Relaxed structures: Sc3In2N5

In Sc3In2N5, every In atom was replaced by Al, Ga or Y. Each began in the structure of Sc3In2N5, and the atoms and the lattice relaxed within its symmetry.

Sc3In2N5 (I4/mmm), relaxed in optB86b-vdW (VASP):
{"group": "I4/mmm", "cell": {"a": 3.229, "c": 22.912}, "sites": [["In", "4e", 0, 0, 0.3015], ["N", "2a", 0, 0, 0], ["N", "4e", 0, 0, 0.1981], ["N", "4e", 0, 0, 0.4042], ["Sc", "2b", 0, 0, 0.5], ["Sc", "4e", 0, 0, 0.0975]]}

Sc3Al2N5 (I4/mmm), relaxed in PBEsol (Quantum ESPRESSO):
{"group": "I4/mmm", "cell": {"a": 3.088, "c": 21.277}, "sites": [["Al", "4e", 0, 0, 0.2968], ["N", "2a", 0, 0, 0], ["N", "4e", 0, 0, 0.206], ["N", "4e", 0, 0, 0.3931], ["Sc", "2b", 0, 0, 0.5], ["Sc", "4e", 0, 0, 0.1064]]}

Sc3Al2N5 (I4/mmm), relaxed in optB86b-vdW (VASP):
{"group": "I4/mmm", "cell": {"a": 3.104, "c": 21.367}, "sites": [["Al", "4e", 0, 0, 0.2966], ["N", "2a", 0, 0, 0], ["N", "4e", 0, 0, 0.2062], ["N", "4e", 0, 0, 0.3927], ["Sc", "2b", 0, 0, 0.5], ["Sc", "4e", 0, 0, 0.1066]]}

Sc3Ga2N5 (I4/mmm), unstable to distortion according to a learned potential, relaxed in PBEsol (Quantum ESPRESSO):
{"group": "I4/mmm", "cell": {"a": 3.132, "c": 21.465}, "sites": [["Ga", "4e", 0, 0, 0.2979], ["N", "2a", 0, 0, 0], ["N", "4e", 0, 0, 0.205], ["N", "4e", 0, 0, 0.3963], ["Sc", "2b", 0, 0, 0.5], ["Sc", "4e", 0, 0, 0.1052]]}

Sc3Ga2N5 (I4/mmm), unstable to distortion according to a learned potential, relaxed in optB86b-vdW (VASP):
{"group": "I4/mmm", "cell": {"a": 3.15, "c": 21.592}, "sites": [["Ga", "4e", 0, 0, 0.2978], ["N", "2a", 0, 0, 0], ["N", "4e", 0, 0, 0.205], ["N", "4e", 0, 0, 0.3962], ["Sc", "2b", 0, 0, 0.5], ["Sc", "4e", 0, 0, 0.1053]]}

Sc3Y2N5 (I4/mmm), relaxed in optB86b-vdW (VASP):
{"group": "I4/mmm", "cell": {"a": 3.31, "c": 23.2}, "sites": [["N", "2a", 0, 0, 0], ["N", "4e", 0, 0, 0.1948], ["N", "4e", 0, 0, 0.4057], ["Sc", "2b", 0, 0, 0.5], ["Sc", "4e", 0, 0, 0.0946], ["Y", "4e", 0, 0, 0.3041]]}

Sc3Y2N5 (I4/mmm), held on the lattice of Sc3In2N5, relaxed in PBEsol (Quantum ESPRESSO):
{"group": "I4/mmm", "cell": {"a": 3.207, "c": 22.76}, "sites": [["N", "2a", 0, 0, 0], ["N", "4e", 0, 0, 0.195], ["N", "4e", 0, 0, 0.4054], ["Sc", "2b", 0, 0, 0.5], ["Sc", "4e", 0, 0, 0.0949], ["Y", "4e", 0, 0, 0.3038]]}

Sc3Y2N5 (I4/mmm), held on the lattice of Sc3In2N5, relaxed in optB86b-vdW (VASP):
{"group": "I4/mmm", "cell": {"a": 3.229, "c": 22.91}, "sites": [["N", "2a", 0, 0, 0], ["N", "4e", 0, 0, 0.1952], ["N", "4e", 0, 0, 0.4053], ["Sc", "2b", 0, 0, 0.5], ["Sc", "4e", 0, 0, 0.095], ["Y", "4e", 0, 0, 0.3037]]}
